Relaxed structures: Ge2SiN4

One point defect at a time was put into Ge2SiN4: N vacancy (site 8 of 8); Ge vacancy (site 1 of 4). The perfect cell has 42 atoms. Its lattice was held, and the atoms relaxed.

A neutral N vacancy (site 8 of 8) in Ge2SiN4 (Pm), 42-atom cell, spin-polarized, relaxed in PBE:
41
Lattice="3.9913 0 6.8922 4.0011 0 -6.8979 0 9.1471 0" pbc="T T T"
N 5.142 0 -4.707
N 5.141 3.049 -4.688
N 5.141 6.098 -4.688
Ge 4.262 1.52 -4.131
Ge 4.258 4.574 -4.109
Ge 4.262 7.627 -4.131
N 3.898 1.515 -2.3
N 3.925 4.574 -2.284
N 3.898 7.632 -2.3
N 1.491 3.13 -2.02
N 1.491 6.017 -2.02
Si 2.291 1.637 -1.592
Si 2.337 4.574 -1.554
Si 2.291 7.51 -1.592
Ge 5.424 1.515 -1.222
Ge 5.408 4.574 -1.199
Ge 5.424 7.632 -1.222
N 5.401 0 -0.219
N 5.417 3.041 -0.214
N 5.417 6.107 -0.214
N 2.506 1.519 0.193
N 2.53 4.574 0.215
N 2.506 7.628 0.193
Si 2.59 0 1.19
Si 2.553 3.05 1.167
Si 2.553 6.097 1.167
Ge 5.646 0 1.589
Ge 5.645 3.047 1.606
Ge 5.645 6.1 1.606
N 6.541 1.521 2.082
N 6.548 4.574 2.065
N 6.541 7.626 2.082
N 3.961 0 2.296
N 3.922 3.045 2.251
N 3.922 6.102 2.251
Ge 3.764 3.041 4.106
Ge 3.764 6.106 4.106
Ge 4.079 0 4.236
N 2.873 4.574 4.59
N 2.962 1.485 4.656
N 2.962 7.662 4.656

A neutral Ge vacancy (site 1 of 4) in Ge2SiN4 (Pm), 42-atom cell, spin-polarized, relaxed in PBE:
41
Lattice="3.9913 0 6.8922 4.0011 0 -6.8979 0 9.1471 0" pbc="T T T"
N 5.129 3.049 -4.684
N 5.344 0.054 -4.502
N 5.344 6.044 -4.502
Ge 4.274 1.479 -4.126
Ge 4.274 4.619 -4.126
N 3.903 1.487 -2.292
N 3.903 4.611 -2.292
N 3.781 7.623 -2.252
N 1.457 0.011 -1.995
N 1.5 3.049 -2.027
N 1.457 6.087 -1.995
Si 2.306 1.52 -1.562
Si 2.306 4.578 -1.562
Si 2.201 7.623 -1.504
Ge 5.365 7.623 -1.291
Ge 5.395 1.52 -1.21
Ge 5.395 4.578 -1.21
N 5.448 3.049 -0.224
N 5.409 6.119 -0.237
N 5.409 9.126 -0.237
N 2.534 1.529 0.192
N 2.534 4.569 0.192
N 2.415 7.623 0.258
Si 2.573 0.013 1.182
Si 2.538 3.049 1.164
Si 2.573 6.085 1.182
Ge 5.674 3.049 1.597
Ge 5.71 6.142 1.592
Ge 5.71 9.103 1.592
N 6.57 1.509 2.039
N 6.57 4.589 2.039
N 6.716 7.623 2.018
N 3.939 3.049 2.233
N 3.974 6.111 2.234
N 3.974 9.134 2.234
Ge 3.773 3.049 4.079
Ge 3.746 6.103 4.071
Ge 3.746 9.142 4.071
N 2.878 1.529 4.585
N 2.878 4.569 4.585
N 2.944 7.623 4.682
